Relaxed structures: Ag12In6Sn

One point defect at a time was put into Ag12In6Sn: In-on-Ag antisite (10-fold site); Sn-on-Ag antisite (10-fold site); In vacancy. The perfect cell has 38 atoms. Its lattice was held, and the atoms relaxed.

Ag12In6Sn (R-3), relaxed in r2SCAN:
{"group": "R-3", "cell": {"a": 12.287, "c": 8.937}, "sites": [["Ag", "18f", 0.0584, 0.2298, 0.4164], ["Ag", "18f", 0.0608, 0.244, 0.0922], ["In", "18f", 0.0549, 0.2246, 0.7405], ["Sn", "3a", 0, 0, 0]]}

Ag12In6Sn (R-3), relaxed in PBEsol:
{"group": "R-3", "cell": {"a": 12.179, "c": 8.796}, "sites": [["Ag", "18f", 0.0584, 0.2304, 0.4161], ["Ag", "18f", 0.0601, 0.2442, 0.0897], ["In", "18f", 0.0538, 0.2238, 0.7406], ["Sn", "3a", 0, 0, 0]]}

Ag12In6Sn (R-3), relaxed in r2SCAN+D3(BJ):
{"group": "R-3", "cell": {"a": 12.205, "c": 8.845}, "sites": [["Ag", "18f", 0.0584, 0.2292, 0.4163], ["Ag", "18f", 0.0605, 0.2445, 0.0907], ["In", "18f", 0.0545, 0.2238, 0.7416], ["Sn", "3a", 0, 0, 0]]}

A neutral In-on-Ag antisite (10-fold site) in Ag12In6Sn (R-3), 38-atom cell, relaxed in r2SCAN:
38
Lattice="6.1436 3.547 -5.9583 -6.1436 3.547 -5.9583 0 7.094 5.9583" pbc="T T T"
Ag 1.751 5.259 -8.188
Ag -2.459 6.464 -8.198
Ag 0.676 9.545 -8.19
Ag -3.519 4.187 -6.795
Ag 4.253 5.524 -6.831
Ag -0.758 11.606 -6.764
Ag -0.694 4.668 -6.686
Ag 2.43 7.725 -6.683
In -1.736 8.861 -6.704
In 1.717 5.277 -5.296
In -2.467 6.397 -5.207
In 0.832 9.57 -5.206
Ag -0.739 4.487 -3.773
In 4.439 5.335 -3.791
Ag 2.648 7.723 -3.795
Ag -1.884 9.006 -3.769
In -3.773 4.106 -3.602
In -0.71 11.796 -3.637
Sn 0.007 7.091 -2.966
In 0.72 2.401 -2.308
In -4.422 8.808 -2.317
In 3.701 10.062 -2.324
Ag 1.888 5.163 -2.191
Ag -2.621 6.428 -2.146
Ag 0.713 9.693 -2.138
In -0.707 4.7 -0.676
In 2.375 7.723 -0.674
In -1.723 8.915 -0.664
Ag 1.75 5.296 0.737
Ag -2.404 6.49 0.745
Ag 0.755 2.613 0.817
Ag -4.268 8.748 0.807
Ag 0.688 9.537 0.762
Ag 3.542 9.959 0.812
Ag -0.685 4.665 2.239
Ag 2.461 7.702 2.237
Ag -1.768 8.919 2.225
Sn -0.009 7.124 5.87

A neutral In-on-Ag antisite (10-fold site) in Ag12In6Sn (R-3), 38-atom cell, relaxed in PBEsol:
38
Lattice="6.0897 3.5159 -5.8638 -6.0897 3.5159 -5.8638 0 7.0318 5.8638" pbc="T T T"
Ag 1.741 5.205 -8.062
Ag -2.452 6.411 -8.066
Ag 0.675 9.465 -8.061
Ag -3.48 4.136 -6.672
Ag 4.223 5.481 -6.703
Ag -0.694 4.633 -6.578
Ag 2.414 7.653 -6.572
In -1.707 8.775 -6.589
Ag -0.769 11.49 -6.634
In 1.69 5.228 -5.212
In -2.462 6.348 -5.116
In 0.854 9.491 -5.122
Ag -0.754 4.444 -3.693
In 4.411 5.289 -3.729
Ag 2.638 7.648 -3.712
Ag -1.866 8.952 -3.695
In -0.713 11.714 -3.582
In -3.748 4.057 -3.545
Sn 0.002 7.033 -2.958
In 0.724 2.378 -2.273
In -4.39 8.726 -2.281
In 3.669 9.98 -2.282
Ag 1.872 5.121 -2.173
Ag -2.599 6.375 -2.119
Ag 0.706 9.613 -2.127
In -0.703 4.67 -0.665
In 2.326 7.645 -0.664
In -1.689 8.833 -0.654
Ag 1.744 5.237 0.717
Ag -2.373 6.433 0.736
Ag 0.682 9.474 0.744
Ag 0.746 2.587 0.782
Ag -4.22 8.665 0.778
Ag 3.5 9.879 0.779
Ag -0.678 4.615 2.213
Ag 2.436 7.636 2.199
Ag -1.749 8.841 2.198
Sn -0.006 7.051 5.776

A neutral In-on-Ag antisite (10-fold site) in Ag12In6Sn (R-3), 38-atom cell, relaxed in r2SCAN+D3(BJ):
38
Lattice="6.1025 3.5233 -5.8964 -6.1025 3.5233 -5.8964 0 7.0466 5.8964" pbc="T T T"
Ag 1.738 5.229 -8.104
Ag -2.437 6.422 -8.112
Ag 0.669 9.477 -8.107
Ag -3.487 4.154 -6.708
Ag 4.225 5.496 -6.748
Ag -0.761 11.521 -6.683
Ag -0.686 4.643 -6.616
Ag 2.405 7.671 -6.616
In -1.719 8.796 -6.633
In 1.699 5.244 -5.232
In -2.445 6.363 -5.146
In 0.824 9.498 -5.148
In 4.418 5.296 -3.752
Ag -0.745 4.45 -3.724
Ag 2.638 7.668 -3.747
Ag -1.868 8.959 -3.72
In -3.756 4.075 -3.579
In -0.704 11.729 -3.608
Sn 0.006 7.042 -2.942
In 0.716 2.379 -2.276
In -4.398 8.755 -2.285
In 3.681 9.996 -2.29
Ag 1.877 5.121 -2.177
Ag -2.611 6.388 -2.133
Ag 0.715 9.632 -2.128
In -0.702 4.679 -0.677
In 2.353 7.664 -0.675
In -1.703 8.849 -0.664
Ag 1.738 5.265 0.729
Ag -2.386 6.446 0.737
Ag 0.755 2.6 0.795
Ag -4.239 8.679 0.789
Ag 0.681 9.468 0.753
Ag 3.509 9.898 0.793
Ag -0.677 4.64 2.216
Ag 2.438 7.651 2.216
Ag -1.752 8.851 2.204
Sn -0.009 7.074 5.809

A neutral Sn-on-Ag antisite (10-fold site) in Ag12In6Sn (R-3), 38-atom cell, relaxed in r2SCAN:
38
Lattice="6.1436 3.547 -5.9583 -6.1436 3.547 -5.9583 0 7.094 5.9583" pbc="T T T"
Ag 1.751 5.247 -8.179
Ag -2.456 6.445 -8.208
Ag 0.684 9.555 -8.199
Ag -3.53 4.184 -6.797
Ag 4.254 5.532 -6.841
Ag -0.749 11.636 -6.789
Ag -0.697 4.649 -6.685
Ag 2.433 7.736 -6.674
Sn -1.75 8.858 -6.695
In 1.71 5.289 -5.295
In -2.458 6.367 -5.2
In 0.844 9.575 -5.19
Ag -0.73 4.476 -3.766
In 4.439 5.353 -3.813
Ag 2.656 7.727 -3.779
Ag -1.891 9 -3.744
In -3.782 4.09 -3.588
In -0.699 11.797 -3.648
Sn 0.018 7.087 -2.954
In 0.708 2.374 -2.302
In -4.437 8.824 -2.32
In 3.706 10.07 -2.33
Ag 1.875 5.136 -2.199
Ag -2.622 6.437 -2.16
Ag 0.714 9.691 -2.132
In -0.702 4.698 -0.692
In 2.384 7.722 -0.676
In -1.732 8.921 -0.668
Sn -0.014 0.042 -0.047
Ag 1.73 5.319 0.744
Ag -2.387 6.492 0.732
Ag 0.777 2.628 0.814
Ag -4.268 8.747 0.798
Ag 0.683 9.52 0.766
Ag 3.535 9.963 0.811
Ag -0.686 4.671 2.226
Ag 2.467 7.704 2.236
Ag -1.776 8.917 2.217

A neutral Sn-on-Ag antisite (10-fold site) in Ag12In6Sn (R-3), 38-atom cell, relaxed in PBEsol:
38
Lattice="6.0897 3.5159 -5.8638 -6.0897 3.5159 -5.8638 0 7.0318 5.8638" pbc="T T T"
Ag 1.741 5.195 -8.054
Ag -2.448 6.397 -8.074
Ag 0.68 9.471 -8.068
Ag -3.485 4.129 -6.674
Ag 4.225 5.495 -6.713
Ag -0.766 11.51 -6.651
Ag -0.696 4.619 -6.578
Ag 2.413 7.663 -6.564
Sn -1.72 8.771 -6.577
In 1.685 5.235 -5.212
In -2.461 6.317 -5.107
In 0.872 9.5 -5.106
In 4.409 5.301 -3.752
Ag -0.749 4.433 -3.683
Ag 2.648 7.649 -3.697
Ag -1.876 8.947 -3.669
In -0.704 11.713 -3.592
In -3.76 4.045 -3.531
Sn 0.011 7.031 -2.97
In 0.718 2.359 -2.269
In -4.406 8.739 -2.28
In 3.676 9.986 -2.285
Ag 1.861 5.106 -2.177
Ag -2.598 6.384 -2.127
Ag 0.707 9.609 -2.121
In -0.696 4.676 -0.679
In 2.326 7.646 -0.668
In -1.692 8.831 -0.656
Ag 1.727 5.257 0.726
Ag -2.356 6.434 0.731
Ag 0.678 9.462 0.75
Ag 0.759 2.598 0.776
Ag -4.219 8.668 0.772
Ag 3.496 9.88 0.774
Ag -0.677 4.619 2.203
Ag 2.441 7.638 2.198
Ag -1.755 8.839 2.192
Sn -0.012 7.06 5.798

A neutral Sn-on-Ag antisite (10-fold site) in Ag12In6Sn (R-3), 38-atom cell, relaxed in r2SCAN+D3(BJ):
38
Lattice="6.1025 3.5233 -5.8964 -6.1025 3.5233 -5.8964 0 7.0466 5.8964" pbc="T T T"
Ag 1.737 5.219 -8.096
Ag -2.433 6.404 -8.122
Ag 0.675 9.486 -8.115
Ag 4.225 5.505 -6.76
Ag -3.497 4.153 -6.708
Ag -0.753 11.549 -6.702
Ag -0.688 4.625 -6.615
Ag 2.406 7.681 -6.609
Sn -1.73 8.791 -6.624
In 1.692 5.255 -5.231
In -2.436 6.334 -5.138
In 0.837 9.501 -5.13
In 4.418 5.313 -3.776
Ag -0.738 4.439 -3.716
Ag 2.645 7.67 -3.732
Ag -1.875 8.952 -3.695
In -3.767 4.061 -3.566
In -0.695 11.728 -3.619
Sn 0.017 7.037 -2.933
In 0.706 2.353 -2.271
In -4.412 8.769 -2.286
In 3.686 10.005 -2.295
Ag 1.866 5.094 -2.185
Ag -2.613 6.398 -2.145
Ag 0.717 9.629 -2.122
In -0.698 4.678 -0.691
In 2.361 7.664 -0.677
In -1.711 8.855 -0.668
Sn -0.015 0.041 -0.052
Ag 1.72 5.288 0.735
Ag -2.371 6.448 0.726
Ag 0.777 2.616 0.791
Ag -4.24 8.678 0.778
Ag 0.676 9.454 0.757
Ag 3.503 9.903 0.79
Ag -0.677 4.646 2.205
Ag 2.445 7.654 2.216
Ag -1.76 8.85 2.195

A neutral In vacancy in Ag12In6Sn (R-3), 38-atom cell, relaxed in r2SCAN:
37
Lattice="6.1436 3.547 -5.9583 -6.1436 3.547 -5.9583 0 7.094 5.9583" pbc="T T T"
Ag 1.844 5.229 -8.302
Ag -2.389 6.413 -8.277
Ag 0.705 9.494 -8.287
Ag -3.605 4.137 -6.772
Ag -0.662 4.562 -6.805
Ag 4.41 5.33 -6.791
Ag 2.529 7.671 -6.815
Ag -1.738 8.879 -6.764
Ag -0.654 11.669 -6.76
In 1.75 5.269 -5.408
In -2.376 6.437 -5.369
In 0.747 9.427 -5.378
Ag -0.688 4.45 -3.864
Ag 2.667 7.684 -3.86
In -3.714 4.081 -3.782
Sn 4.431 5.291 -3.777
Ag -1.84 8.981 -3.842
In -0.616 11.772 -3.774
Sn 0.037 7.042 -3.005
In 0.721 2.289 -2.316
In -4.418 8.854 -2.302
In 3.821 10 -2.32
Ag 1.908 5.094 -2.196
Ag -2.599 6.398 -2.239
Ag 0.816 9.634 -2.236
In -0.653 4.635 -0.716
In 2.495 7.652 -0.674
In -1.684 8.847 -0.706
Ag 0.752 2.41 0.683
Ag 1.818 5.209 0.725
Ag -2.442 6.418 0.699
Ag -4.31 8.755 0.675
Ag 0.758 9.513 0.706
Ag 3.73 9.976 0.693
Ag -0.626 4.605 2.201
Ag 2.532 7.704 2.215
Ag -1.739 8.855 2.192

A neutral In vacancy in Ag12In6Sn (R-3), 38-atom cell, relaxed in PBEsol:
37
Lattice="6.0897 3.5159 -5.8638 -6.0897 3.5159 -5.8638 0 7.0318 5.8638" pbc="T T T"
Ag 1.835 5.169 -8.165
Ag 0.711 9.427 -8.151
Ag -2.393 6.355 -8.143
Ag -3.556 4.092 -6.652
Ag -0.664 4.516 -6.697
Ag 4.363 5.305 -6.668
Ag 2.52 7.6 -6.702
Ag -1.725 8.813 -6.657
Ag -0.664 11.553 -6.642
In 1.721 5.211 -5.319
In -2.353 6.397 -5.284
In 0.753 9.34 -5.292
Ag -0.706 4.408 -3.784
Ag 2.66 7.597 -3.779
Ag -1.812 8.924 -3.762
In -3.707 4.033 -3.72
Sn 4.429 5.232 -3.711
In -0.614 11.701 -3.714
Sn 0.04 6.98 -2.975
In 0.715 2.247 -2.278
In -4.394 8.782 -2.268
In 3.806 9.926 -2.28
Ag 1.885 5.037 -2.186
Ag -2.577 6.354 -2.217
Ag 0.821 9.55 -2.22
In -0.657 4.606 -0.702
In 2.461 7.568 -0.673
In -1.655 8.771 -0.694
Ag 0.759 2.407 0.66
Ag 1.811 5.152 0.71
Ag -2.431 6.362 0.691
Ag -4.266 8.656 0.655
Ag 0.756 9.437 0.694
Ag 3.669 9.894 0.669
Ag -0.625 4.556 2.163
Ag 2.519 7.634 2.172
Ag -1.731 8.789 2.155

A neutral In vacancy in Ag12In6Sn (R-3), 38-atom cell, relaxed in r2SCAN+D3(BJ):
37
Lattice="6.1025 3.5233 -5.8964 -6.1025 3.5233 -5.8964 0 7.0466 5.8964" pbc="T T T"
Ag 1.829 5.198 -8.207
Ag -2.37 6.368 -8.184
Ag 0.7 9.428 -8.194
Ag -3.579 4.104 -6.697
Ag -0.658 4.535 -6.729
Ag 4.381 5.299 -6.713
Ag 2.51 7.617 -6.737
Ag -1.724 8.819 -6.69
Ag -0.654 11.592 -6.685
In 1.733 5.234 -5.338
In -2.357 6.398 -5.302
In 0.743 9.361 -5.31
Ag -0.694 4.414 -3.809
Ag 2.659 7.628 -3.804
Ag -1.825 8.934 -3.79
In -3.702 4.049 -3.744
Sn 4.417 5.246 -3.737
In -0.611 11.709 -3.736
Sn 0.037 6.995 -2.975
In 0.714 2.26 -2.289
In -4.398 8.802 -2.279
In 3.808 9.939 -2.293
Ag 1.895 5.047 -2.191
Ag -2.59 6.361 -2.228
Ag 0.82 9.575 -2.226
In -0.651 4.61 -0.72
In 2.472 7.596 -0.683
In -1.668 8.787 -0.709
Ag 0.752 2.396 0.671
Ag 1.805 5.175 0.71
Ag -2.424 6.377 0.687
Ag -4.284 8.691 0.664
Ag 0.754 9.446 0.694
Ag 3.7 9.913 0.679
Ag -0.62 4.579 2.17
Ag 2.51 7.652 2.182
Ag -1.725 8.792 2.163
